Relaxed structures: IrAsTe

One point defect at a time was put into IrAsTe: As-on-Te antisite; Ir vacancy; Ir interstitial. The perfect cell has 24 atoms. Its lattice was held, and the atoms relaxed.

A neutral As-on-Te antisite in IrAsTe (P21/c), 24-atom cell, relaxed in r2SCAN:
24
Lattice="4.8589 0 6.2042 -1.5753 6.2037 6.2182 -1.5753 -6.2037 6.2182" pbc="T T T"
Te 1.202 -0.776 4.058
Ir 0.346 3.024 4.627
Ir 0.331 -3.167 4.683
As -0.49 0.806 5.368
As 0.427 -2.319 7.144
As 3.766 -0.819 7.061
Te 0.411 3.856 7.165
Ir -0.44 -6.132 7.737
Ir -0.418 0.018 7.723
Ir 2.891 -3.011 7.791
As -1.178 -3.831 8.397
Te 2.076 0.764 8.375
As -1.286 2.257 8.482
As 2.975 -2.278 10.175
Te -0.361 -0.785 10.246
As 2.987 3.915 10.166
Ir 2.141 -0.073 10.907
Ir 2.146 6.131 10.904
Te 1.277 -3.872 11.489
Te 1.259 2.342 11.504
As -2.071 0.825 11.599
As 2.226 -0.834 13.272
Ir 1.371 -3.024 14.007
Te 0.486 0.778 14.59

A neutral As-on-Te antisite in IrAsTe (P21/c), 24-atom cell, relaxed in PBEsol:
24
Lattice="4.847 0 6.1917 -1.5434 6.1697 6.1837 -1.5434 -6.1697 6.1837" pbc="T T T"
Te 1.214 -0.775 4.04
Ir 0.361 3.006 4.609
Ir 0.346 -3.15 4.665
As -0.477 0.811 5.351
As 3.773 -0.824 7.032
As 0.461 -2.3 7.108
Te 0.439 3.837 7.131
Ir -0.41 -6.098 7.704
Ir -0.386 0.02 7.689
Ir 2.894 -2.994 7.761
Te 2.083 0.764 8.345
As -1.147 -3.813 8.362
As -1.259 2.235 8.45
As 2.997 -2.257 10.127
As 3.011 3.9 10.118
Te -0.317 -0.783 10.195
Ir 2.161 -0.072 10.86
Ir 2.167 6.095 10.855
Te 1.301 -3.855 11.442
As -2.026 0.828 11.547
Te 1.283 2.326 11.456
As 2.265 -0.838 13.208
Ir 1.407 -3.008 13.944
Te 0.526 0.775 14.525

A neutral Ir vacancy in IrAsTe (P21/c), 24-atom cell, relaxed in r2SCAN:
23
Lattice="4.8589 0 6.2042 -1.5753 6.2037 6.2182 -1.5753 -6.2037 6.2182" pbc="T T T"
Te 1.241 -0.777 4.019
Ir 0.34 3.012 4.632
As -0.458 0.787 5.367
As 3.663 -0.891 7.024
Te 0.349 4.017 7.142
Te 0.397 -2.365 7.177
Ir -0.424 0.075 7.733
Ir 2.939 -3.039 7.816
Te 2.075 0.786 8.384
As -1.33 -3.959 8.467
As -1.243 2.307 8.453
As 3.004 -2.301 10.192
Te -0.336 -0.791 10.247
As 3.007 3.905 10.171
Ir 2.166 -0.079 10.908
Ir -1.207 3.018 10.863
Ir 2.201 6.122 10.964
As -2.045 0.836 11.428
Te 1.276 -3.861 11.514
Te 1.298 2.329 11.502
As 2.207 -0.779 13.305
Ir 1.341 -2.987 14.019
Te 0.484 0.758 14.614

A neutral Ir vacancy in IrAsTe (P21/c), 24-atom cell, relaxed in PBEsol:
23
Lattice="4.847 0 6.1917 -1.5434 6.1697 6.1837 -1.5434 -6.1697 6.1837" pbc="T T T"
Te 1.256 -0.778 3.982
Ir 0.356 2.99 4.611
As -0.446 0.788 5.343
As 3.702 -0.887 7.011
Te 0.43 -2.344 7.141
Te 0.374 4.022 7.103
Ir -0.394 0.078 7.697
Ir 2.942 -3.023 7.791
As -1.296 -3.967 8.42
Te 2.083 0.784 8.354
As -1.216 2.285 8.421
As 3.024 -2.284 10.149
As 3.029 3.894 10.122
Te -0.292 -0.789 10.195
Ir -1.158 3.002 10.812
Ir 2.184 -0.08 10.86
Ir 2.217 6.087 10.914
As -1.994 0.832 11.409
Te 1.295 -3.847 11.466
Te 1.325 2.316 11.456
As 2.239 -0.78 13.241
Ir 1.375 -2.97 13.952
Te 0.502 0.757 14.549

A neutral Ir interstitial in IrAsTe (P21/c), 24-atom cell, relaxed in r2SCAN:
25
Lattice="4.8589 0 6.2042 -1.5753 6.2037 6.2182 -1.5753 -6.2037 6.2182" pbc="T T T"
Ir 1.113 0.059 1.527
Te 1.235 -0.793 4.027
Ir 0.253 2.953 4.747
As -0.529 0.793 5.39
Te 0.572 -2.126 6.925
As 3.822 -0.814 7.035
Te 0.453 3.877 7.189
Ir -0.445 0.115 7.73
Te 2.059 0.774 8.392
As -1.27 2.274 8.47
As -1.401 -4.039 8.569
Ir 0.711 -3.178 9.185
As 3.04 -2.25 10.113
Te -0.333 -0.839 10.246
As 2.997 3.899 10.188
Ir -1.242 2.973 10.799
Ir 2.17 -0.093 10.906
Ir 2.174 6.084 10.909
Te 1.274 2.298 11.466
Te 1.298 -3.979 11.591
As -2.057 0.78 11.591
As 2.239 -0.82 13.271
Ir 1.469 3.217 13.937
Ir 1.387 -2.999 14.048
Te 0.501 0.783 14.6
